Relaxed structures: In4P2AsSb

Films of In4P2AsSb with (010) faces were cut to different thicknesses. Each has the bulk's composition, and bare surfaces. Indices refer to the conventional cell of the ordered crystal (Cm). The in-plane lattice was held at the bulk's, and all atoms relaxed.

In4P2AsSb (Cm), relaxed in PBE (Quantum ESPRESSO):
{"group": "Cm", "cell": {"a": 14.474, "b": 4.365, "c": 7.58, "beta": 100.01}, "sites": [["As", "2a", 0.3099, 0.5, 0.9317], ["In", "2a", 0.2439, 0, 0.7432], ["In", "2a", 0.2632, 0.5, 0.262], ["In", "2a", 0.4957, 0, 0.5174], ["In", "2a", 0.4972, 0.5, 0.9764], ["P", "2a", 0.061, 0, 0.6817], ["P", "2a", 0.3145, 0, 0.4466], ["Sb", "2a", 0.0645, 0.5, 0.191]]}

The (010) surface of In4P2AsSb (Cm), 4.4 Å film, relaxed in PBE (Quantum ESPRESSO):
16
Lattice="7.58 0.0001 0 -2.5154 14.2533 0 0 0 15.1843" pbc="T T F"
Sb 3.609 13.266 5.857
As -1.41 9.566 6.166
P 3.572 2.629 6.458
P 1.087 6.083 6.48
In 3.974 10.728 7.107
In 3.9 0.203 7.172
In 1.475 3.739 7.422
In -1.005 7.237 7.385
In 0.253 0.11 7.8
In 0.217 10.865 7.763
In 2.643 7.33 8.013
In 5.232 3.602 8.078
P 2.314 9.755 8.727
P -0.171 13.21 8.704
As -0.153 2.439 9.019
Sb 4.867 6.139 9.328

The (010) surface of In4P2AsSb (Cm), 6.6 Å film, relaxed in PBE (Quantum ESPRESSO):
24
Lattice="7.58 0.0001 0 -2.5154 14.2533 0 0 0 17.3687" pbc="T T F"
Sb 3.782 13.391 6.066
P 1.373 6.247 6.341
As -1.138 9.867 6.26
P 3.666 2.641 6.362
In -0.886 7.295 6.814
In 3.781 0.155 6.903
In 1.437 3.757 6.926
In 3.994 10.685 6.906
As -0.214 2.545 8.684
In 4.727 3.238 8.684
Sb 4.924 6.088 8.684
In 2.249 7.056 8.684
P 2.378 9.683 8.684
In -0.11 10.599 8.684
P -0.195 13.237 8.684
In 4.892 14.079 8.684
In 1.437 3.757 10.443
In 3.781 0.155 10.466
In 3.994 10.685 10.463
In -0.886 7.295 10.554
P 3.666 2.641 11.007
P 1.373 6.247 11.028
As -1.138 9.867 11.109
Sb 3.782 13.391 11.303

The (010) surface of In4P2AsSb (Cm), 8.7 Å film, relaxed in PBE (Quantum ESPRESSO):
32
Lattice="7.58 0.0001 0 -2.5154 14.2533 0 0 0 19.553" pbc="T T F"
Sb 3.778 13.344 5.952
P 1.345 6.264 6.334
As -1.191 9.858 6.25
P 3.71 2.649 6.395
In -0.89 7.315 6.936
In 3.906 0.188 7.035
In 3.999 10.721 7.046
In 1.522 3.817 7.057
In 5.075 14.177 8.385
In 4.883 3.323 8.59
In 2.276 7.112 8.592
In -0.066 10.658 8.561
As -0.097 2.59 8.747
Sb 4.944 6.153 8.801
P 2.372 9.705 8.755
P -0.097 13.28 8.756
P 3.63 2.579 10.798
P 1.16 6.154 10.797
As -1.355 9.717 10.806
Sb 3.687 13.28 10.752
In 1.192 3.532 10.992
In 3.625 10.45 10.963
In 1.018 14.238 10.961
In 6.333 7.05 11.168
In 5.257 3.594 12.507
In 2.648 7.315 12.518
In 0.264 10.943 12.496
In 0.368 0.189 12.617
P 2.452 9.776 13.158
P 0.087 13.39 13.219
As 0.067 2.731 13.303
Sb 5.036 6.217 13.601

The (010) surface of In4P2AsSb (Cm), 10.9 Å film, relaxed in PBE (Quantum ESPRESSO):
40
Lattice="7.58 0.0001 0 -2.5154 14.2533 0 0 0 21.7374" pbc="T T F"
Sb 3.799 13.368 5.992
As -1.137 9.911 6.27
P 3.737 2.671 6.427
P 1.429 6.298 6.363
In -0.82 7.352 6.846
In 3.905 0.205 7.016
In 1.542 3.839 7.031
In 4.034 10.732 7.037
In 5.042 14.171 8.472
Sb 4.975 6.141 8.627
In -0.043 10.674 8.619
As -0.114 2.598 8.687
In 4.861 3.31 8.674
In 2.32 7.114 8.666
P 2.397 9.71 8.74
P -0.113 13.286 8.716
P 3.622 2.581 10.869
In 1.181 3.54 10.869
P 1.248 6.177 10.869
In -1.158 7.105 10.869
As -1.269 9.784 10.869
In 3.685 10.487 10.869
Sb 3.702 13.335 10.869
In 0.988 14.238 10.869
P 2.397 9.71 12.997
P -0.113 13.286 13.021
As -0.114 2.598 13.05
In 4.861 3.31 13.064
Sb 4.975 6.141 13.11
In 2.32 7.114 13.072
In -0.043 10.674 13.118
In 5.042 14.171 13.265
In 3.905 0.205 14.721
In 1.542 3.839 14.706
In 4.034 10.732 14.701
In -0.82 7.352 14.891
P 3.737 2.671 15.31
P 1.429 6.298 15.374
As -1.137 9.911 15.467
Sb 3.799 13.368 15.745
